Mn2Cr3FeO8 (R-3m)

The starting structure is Materials Project mp-1222018.

Method
VASP relaxed the atoms and the lattice in PBE+U, with PBE PAW potentials (O, Cr_pv, Mn_pv, Fe_pv), a 520 eV cutoff, Gaussian smearing of 0.05 eV, U = 3.7 eV on Cr d, U = 3.9 eV on Mn d, U = 5.3 eV on Fe d and 5×5×5 k-points along the computed cell's own vectors. r2SCAN was run once at that geometry, with no U, from the same starting spins. Its potential for Cr has the 3p shell in the core. The spins are collinear and spin–orbit coupling is left out, so no moment has an orbital part. An atom's moment is the part within a sphere round it, so the atoms' moments needn't add up to the cell's. In a test, such moments on V to Ni lay typically 0.2 to 0.4 μB from measured ordered moments. In a test, a search of spin orders like the one below ended with antiparallel spins for three in four known antiferromagnets, and with parallel ones for seven in eight ferromagnets.

Computing times, on virtual CPUs of a shared Intel Xeon server
Method | k-points | Work | Runs | Total CPU time
PBE+U (VASP) | 5×5×5 | 1 cell of 14 atoms, relaxed | 6 | 40 min
r2SCAN (VASP) | 5×5×5 | 1 cell of 14 atoms, fixed geometry | 1 | 12 min
A total includes any relaxation, mostly from another method's geometry, and further runs for band edges, spin states, other properties or references, whose cells and meshes can differ.

The PBE+U formation energy is against the pure elements, each relaxed by the same method but with no U on Cr, Mn or Fe. It includes the fitted corrections of Wang et al. (2021) that the Materials Project uses: −0.687 eV for each O, −1.999 eV for each Cr, −1.668 eV for each Mn and −2.256 eV for each Fe. In a test on known compounds, such values lay typically 0.05 eV per atom from measured enthalpies, and over 0.18 in one case of ten. It doesn't show whether the crystal is stable against other compounds.

Structure
The crystal is trigonal (R-3m). Its 14-atom cell in POSCAR format:
Mn2Cr3FeO8
1.0
3.0446 1.7578 4.9529
-3.0446 1.7578 4.9529
0 -3.5156 4.9529
O Cr Mn Fe
8 3 2 1
Direct
0.236 0.236 0.236
0.764 0.764 0.764
0.7905 0.2374 0.2374
0.2374 0.7905 0.2374
0.2374 0.2374 0.7905
0.2095 0.7626 0.7626
0.7626 0.2095 0.7626
0.7626 0.7626 0.2095
0.5 0 0
0 0.5 0
0 0 0.5
0.6238 0.6238 0.6238
0.3762 0.3762 0.3762
0 0 0

Spin moments in μB, in the same order of atoms:
PBE+U: −0.05 −0.05 0.04 0.04 0.04 0.04 0.04 0.04 2.92 2.92 2.92 −4.54 −4.54 4.28
r2SCAN: −0.03 −0.03 0.07 0.07 0.07 0.07 0.07 0.07 2.84 2.84 2.84 −4.39 −4.39 4.10

Results
Property | Method and value
Net spin moment of the 14-atom cell | PBE+U gives 4.00 μB, r2SCAN gives 3.99 μB
Formation energy | PBE+U gives −2.206 eV/atom
Volume | PBE+U gives 11.36 Å³ per atom

In PBE+U the state given has antiparallel spins that don't cancel, and a gap at the computed k-points. Its spins started with sizes of 4 μB on Cr, 5 μB on Mn and 5 μB on Fe. The crystal was first relaxed from a start with parallel spins, and two other patterns of signs were then tried at that geometry. The lower lay 38 meV per atom of Cr, Fe or Mn below the first state, so it was relaxed in its turn and is the one given. The first had parallel spins, with a net moment of 24.00 μB for this cell. An order that wasn't tried may lie lower. The relaxation kept the symmetry of the atoms and their starting spins. Any distortions of under 0.02 Å were then averaged out.